Relaxed structures: SnPtSe4

In a sheet of SnPtSe4, a fraction x of the Se atoms was replaced by S. Every composition used one cell of 6 atoms with 4 of these sites, and the atoms and the in-plane lattice relaxed.

A sheet of SnPtSe3S, relaxed in r2SCAN (VASP):
6
Lattice="6.4503 0 0 0 3.7333 0 0 0 16.0005" pbc="T T F"
Se 2.29 0 6.576
S 5.227 1.867 6.618
Sn 6.431 0 7.955
Pt 3.241 1.867 7.989
Se 4.175 0 9.397
Se 1.212 1.867 9.467

A sheet of SnPtSe3S, relaxed in PBEsol (GPAW):
6
Lattice="6.419 0 0 0 3.7154 0 0 0 16.0005" pbc="T T F"
Se 2.289 0 6.584
S 5.19 1.858 6.618
Sn 6.401 0 7.955
Pt 3.226 1.858 7.988
Se 4.145 0 9.389
Se 1.215 1.858 9.467

A sheet of SnPtSeS3, relaxed in r2SCAN (VASP):
6
Lattice="6.3041 0 0 0 3.6495 0 0 0 15.9195" pbc="T T F"
S 2.234 0 6.638
S 5.107 1.825 6.567
Sn 0.022 0 7.914
Pt 3.137 1.825 7.948
S 1.18 1.825 9.314
Se 4.08 0 9.376

A sheet of SnPtSeS3, relaxed in PBEsol (GPAW):
6
Lattice="6.2785 0 0 0 3.6335 0 0 0 15.9195" pbc="T T F"
S 2.235 0 6.647
S 5.076 1.817 6.567
Sn 0.02 0 7.915
Pt 3.124 1.817 7.946
S 1.185 1.817 9.314
Se 4.055 0 9.37
